Crystal record: MgZn3Se4 (R3m)

MgZn3Se4 was derived from MgZn3O4 (R3m; itself made from ZnO by substitution) by replacing O by Se.

Method
We optimised the atoms and lattice with plane-wave PBEsol in VASP, keeping the symmetry. We then ran revTPSS (VASP) on the result. For comparison we relaxed it with the machine-learned potential SevenNet-0.

Computing times, on virtual CPUs of a shared server
Method | k-points | One run
PBEsol (VASP) | 7×7×7 | 4.1 min on 1 CPU
revTPSS (VASP) | 7×7×7 | 7.8 min on 4 CPUs
SevenNet-0 | n/a | under 1 s on 1 CPU
One run is the wall time to compute the 8-atom cell from scratch, at fixed geometry with those k-points, plus any analysis of its bands, orbitals and charges, which differs between methods.

Structure
data_MgZn3Se4
_symmetry_space_group_name_H-M 'R3m'
_symmetry_Int_Tables_number 160
_cell_length_a 4.034
_cell_length_b 4.034
_cell_length_c 39.728
_cell_angle_alpha 90
_cell_angle_beta 90
_cell_angle_gamma 120
loop_
_atom_site_label
_atom_site_fract_x
_atom_site_fract_y
_atom_site_fract_z
Se1 0 0 0.3152
Se2 0 0 0.5595
Se3 0 0 0.8115
Se4 0 0 0.0635
Mg1 0 0 0.2503
Zn1 0 0 0.002
Zn2 0 0 0.4981
Zn3 0 0 0.75

Mg has 4 Se at 2.52 to 2.58 Å; Zn has 4 Se at 2.44 to 2.46 Å.

Properties
Property | Method and value
Band gap (eV) | PBEsol gives 1.38, revTPSS gives 1.70
Formation energy (eV/atom) | PBEsol gives −0.791, SevenNet-0 gives −0.848
Volume per atom (Å³) | PBEsol gives 23.33, SevenNet-0 gives 24.45
Bulk modulus (GPa) | SevenNet-0 gives 54
Harmonic-mean electron mass (m_e) | PBEsol gives 0.108
Harmonic-mean hole mass (m_e) | PBEsol gives 0.27
Highest TO phonon at Γ (cm⁻¹) | PBEsol gives 317, SevenNet-0 gives 280

In PBEsol the gap is direct; the valence edge is mainly Se p; the conduction edge is mainly Zn s and Se s.

Stability
At 0 K, PBEsol finds no imaginary vibration at the zone centre.